Relaxed structures: RuNiSi2

In strained RuNiSi2, one Ni atom in 8 was replaced by Zn or Au. All runs used one cell of 32 atoms, in which the atoms and the lattice normal to the strained plane relaxed.

RuNiSi2 (P21), under -2% of biaxial strain in the (001) plane, relaxed in PBEsol (VASP):
{"group": "P2_1", "cell": {"a": 4.468, "b": 4.51, "c": 4.652, "beta": 90.24}, "sites": [["Ni", "2a", 0.3985, 0.6491, 0.3562], ["Ru", "2a", 0.119, 0.8534, 0.8455], ["Si", "2a", 0.094, 0.3439, 0.6522], ["Si", "2a", 0.3993, 0.1536, 0.1706]]}

Zn substituting for Ni in RuNiSi2 (P21), under -2% of biaxial strain in the (001) plane, 1 in 8, relaxed in PBEsol (VASP):
32
Lattice="-4.4679 -4.4975 -4.6776 4.468 -4.5233 4.7022 -4.467 4.4975 4.6813" pbc="T T T"
Ni -1.783 -3.811 -1.627
Si -4.065 -2.993 -1.58
Si -1.767 -6.111 -0.796
Si -6.251 -1.58 -0.808
Si -1.788 -1.562 -0.672
Ru -0.502 -7.434 0.775
Si -2.678 -3.831 0.823
Ru -4.971 -2.898 0.759
Ru -0.53 -2.914 0.779
Si -7.134 0.584 0.803
Si -2.69 0.687 0.787
Si -0.541 -5.2 1.643
Si -4.898 -0.685 1.646
Si -0.418 -0.693 1.647
Ni -2.694 -6.135 1.677
Ni -7.148 -1.58 1.688
Ni -2.711 -1.552 1.653
Ni 2.698 -3.903 2.986
Ni -1.804 0.677 3.019
Ni -1.789 -3.836 3.073
Si -4.031 -2.961 3.096
Si 0.446 -2.983 3.072
Si -4.072 1.549 3.069
Si -1.757 -1.588 3.783
Ru 0.528 -5.198 3.94
Ru -3.93 -0.666 3.997
Ru 0.548 -0.698 3.97
Ru -0.566 -2.9 5.447
Si -2.68 0.795 5.403
Zn -2.693 -1.57 6.272
Si -0.322 -0.679 6.322
Ru 0.522 -0.702 8.65

Au substituting for Ni in RuNiSi2 (P21), under -2% of biaxial strain in the (001) plane, 1 in 8, relaxed in PBEsol (VASP):
32
Lattice="-4.4557 -4.5022 -4.6973 4.4557 -4.5186 4.7129 -4.4792 4.5022 4.7243" pbc="T T T"
Ni -1.784 -3.84 -1.642
Si -4.097 -3.003 -1.566
Si -1.768 -6.098 -0.797
Si -6.242 -1.575 -0.807
Si -1.776 -1.514 -0.649
Ru -0.536 -7.455 0.764
Si -2.685 -3.817 0.805
Ru -4.987 -2.912 0.769
Ru -0.53 -2.921 0.757
Si -7.112 0.578 0.804
Si -2.695 0.689 0.81
Si -0.548 -5.197 1.63
Ni -2.692 -6.113 1.701
Ni -7.161 -1.59 1.724
Ni -2.699 -1.574 1.679
Si -4.898 -0.699 1.667
Si -0.412 -0.698 1.661
Ni 2.695 -3.826 3.042
Ni -1.818 0.674 3.042
Ni -1.793 -3.832 3.068
Si -4.048 -2.962 3.11
Si 0.436 -2.986 3.087
Si -4.088 1.548 3.074
Si -1.763 -1.588 3.82
Ru 0.5 -5.188 4.005
Ru -3.952 -0.666 3.98
Ru 0.529 -0.69 3.99
Ru -0.528 -2.931 5.447
Si -2.704 0.8 5.424
Au -2.687 -1.55 6.39
Si -0.333 -0.671 6.357
Ru 0.507 -0.69 8.693
